Crystal record: LuGa3SiGe3O14 (C2/m)

This crystal was modelled from In2Si2O7 (Fd-3m) by replacing 75% of the Si by Ge in an ordered pattern, then replacing In by Lu, then replacing 75% of the Lu by Ga in an ordered pattern.

We optimised the atoms and lattice with plane-wave r2SCAN, keeping the symmetry. We then ran the hybrid HSE06 on the result. For comparison we relaxed it with PBEsol.

Computing times, on virtual CPUs of a shared AMD EPYC server
Method | k-points | One run
r2SCAN | 4×4×4 | 56 s on 1 CPU
PBEsol | 4×4×4 | 43 s on 1 CPU
HSE06 | 2×2×2 | 90 s on 1 CPU
PBEsol0 | 2×2×2 | 85 s on 1 CPU
One run is the wall time to compute the 22-atom cell from scratch, at fixed geometry with those k-points, plus any analysis of its bands, orbitals and charges, which differs between methods.

A machine-learned potential finds that this structure, once disturbed, distorts and gains at least 32 meV per atom.

data_LuGa3SiGe3O14
_symmetry_space_group_name_H-M 'C2/m'
_symmetry_Int_Tables_number 12
_cell_length_a 11.334
_cell_length_b 6.645
_cell_length_c 6.766
_cell_angle_alpha 90
_cell_angle_beta 123.33
_cell_angle_gamma 90
loop_
_atom_site_label
_atom_site_fract_x
_atom_site_fract_y
_atom_site_fract_z
O1 0.1346 0 0.3987
O2 0.8339 0 0.0861
O3 0.1155 0.304 0.0554
O4 0.5775 0 0.3152
O5 0.3663 0.2081 0.3409
Ge1 0.25 0.25 0
Si1 0 0.5 0
Ge2 0 0.5 0.5
Ga1 0.25 0.25 0.5
Ga2 0 0 0.5
Lu1 0 0 0

At 0 K, r2SCAN finds it unstable, with imaginary vibration at the zone centre (down to 154i cm⁻¹).

Property | r2SCAN | HSE06 | PBEsol
Band gap (eV) | 1.94 | 3.04 | 1.30
Formation energy (eV/atom) | −2.149 | n/a | −2.046
Volume per atom (Å³) | 9.68 | n/a | 9.76
Bulk modulus (GPa) | n/a | n/a | 191
Harmonic-mean electron mass (m_e) | 0.283 | n/a | 0.246
Harmonic-mean hole mass (m_e) | 2.12 | n/a | 1.91

In r2SCAN the gap is indirect; the valence edge is mainly O p; the conduction edge is mainly Ga s and O s.